Relaxed structures: ZrAuCl6

In ZrAuCl6, every Zr atom was replaced by Ti or Hf. Each began in the structure of ZrAuCl6, and the atoms and the lattice relaxed within its symmetry.

ZrAuCl6 (P-1), relaxed in LDA (SIESTA):
{"group": "P-1", "cell": {"a": 5.914, "b": 6.206, "c": 6.455, "alpha": 115.94, "beta": 90.18, "gamma": 116.78}, "sites": [["Au", "1a", 0, 0, 0], ["Cl", "2i", 0.073, 0.8131, 0.24], ["Cl", "2i", 0.2482, 0.8129, 0.7468], ["Cl", "2i", 0.4648, 0.5576, 0.2726], ["Zr", "1f", 0.5, 0, 0.5]]}

TiAuCl6 (P-1), spin-polarized, relaxed in rVV10 (our DFT code):
{"group": "P-1", "cell": {"a": 5.925, "b": 6.316, "c": 6.465, "alpha": 115.67, "beta": 90.19, "gamma": 116.2}, "sites": [["Au", "1a", 0, 0, 0], ["Cl", "2i", 0.0906, 0.8191, 0.2409], ["Cl", "2i", 0.2527, 0.8217, 0.7399], ["Cl", "2i", 0.4786, 0.5911, 0.2896], ["Ti", "1f", 0.5, 0, 0.5]]}

TiAuCl6 (P-1), spin-polarized, relaxed in HSE06+D3(BJ) (our DFT code):
{"group": "P-1", "cell": {"a": 5.811, "b": 6.329, "c": 6.367, "alpha": 115.43, "beta": 90.4, "gamma": 115.9}, "sites": [["Au", "1a", 0, 0, 0], ["Cl", "2i", 0.0933, 0.8195, 0.2341], ["Cl", "2i", 0.2472, 0.8249, 0.7369], ["Cl", "2i", 0.4837, 0.6035, 0.2971], ["Ti", "1f", 0.5, 0, 0.5]]}

HfAuCl6 (P-1), relaxed in rVV10 (our DFT code):
{"group": "P-1", "cell": {"a": 6.044, "b": 6.412, "c": 6.628, "alpha": 115.75, "beta": 90.15, "gamma": 116.29}, "sites": [["Au", "1a", 0, 0, 0], ["Cl", "2i", 0.0837, 0.819, 0.2377], ["Cl", "2i", 0.247, 0.8182, 0.743], ["Cl", "2i", 0.471, 0.5717, 0.2801], ["Hf", "1f", 0.5, 0, 0.5]]}

HfAuCl6 (P-1), relaxed in HSE06+D3(BJ) (our DFT code):
{"group": "P-1", "cell": {"a": 5.934, "b": 6.4, "c": 6.547, "alpha": 115.73, "beta": 90.13, "gamma": 115.82}, "sites": [["Au", "1a", 0, 0, 0], ["Cl", "2i", 0.0874, 0.8242, 0.2336], ["Cl", "2i", 0.2419, 0.8229, 0.743], ["Cl", "2i", 0.4722, 0.578, 0.2839], ["Hf", "1f", 0.5, 0, 0.5]]}

HfAuCl6 (P-1), relaxed in LDA (SIESTA):
{"group": "P-1", "cell": {"a": 5.891, "b": 6.205, "c": 6.418, "alpha": 115.83, "beta": 90.23, "gamma": 116.92}, "sites": [["Au", "1a", 0, 0, 0], ["Cl", "2i", 0.0752, 0.8125, 0.2408], ["Cl", "2i", 0.2504, 0.8139, 0.7449], ["Cl", "2i", 0.4663, 0.5625, 0.2747], ["Hf", "1f", 0.5, 0, 0.5]]}

TiAuCl6 (P-1), held on the lattice of ZrAuCl6, spin-polarized, relaxed in r2SCAN+D3(BJ) (our DFT code):
{"group": "P-1", "cell": {"a": 5.994, "b": 6.447, "c": 6.615, "alpha": 115.74, "beta": 90.02, "gamma": 116.05}, "sites": [["Au", "1a", 0, 0, 0], ["Cl", "2i", 0.1093, 0.8348, 0.233], ["Cl", "2i", 0.2404, 0.8339, 0.7322], ["Cl", "2i", 0.4736, 0.6015, 0.2999], ["Ti", "1f", 0.5, 0, 0.5]]}

TiAuCl6 (P-1), held on the lattice of ZrAuCl6, spin-polarized, relaxed in rVV10 (our DFT code):
{"group": "P-1", "cell": {"a": 6.059, "b": 6.411, "c": 6.658, "alpha": 115.89, "beta": 90.06, "gamma": 116.17}, "sites": [["Au", "1a", 0, 0, 0], ["Cl", "2i", 0.104, 0.8287, 0.2369], ["Cl", "2i", 0.2468, 0.8289, 0.7339], ["Cl", "2i", 0.4753, 0.5948, 0.2953], ["Ti", "1f", 0.5, 0, 0.5]]}

TiAuCl6 (P-1), held on the lattice of ZrAuCl6, spin-polarized, relaxed in HSE06+D3(BJ) (our DFT code):
{"group": "P-1", "cell": {"a": 5.945, "b": 6.388, "c": 6.57, "alpha": 115.86, "beta": 90.02, "gamma": 115.71}, "sites": [["Au", "1a", 0, 0, 0], ["Cl", "2i", 0.1097, 0.831, 0.2312], ["Cl", "2i", 0.2409, 0.8312, 0.7307], ["Cl", "2i", 0.4815, 0.605, 0.3011], ["Ti", "1f", 0.5, 0, 0.5]]}
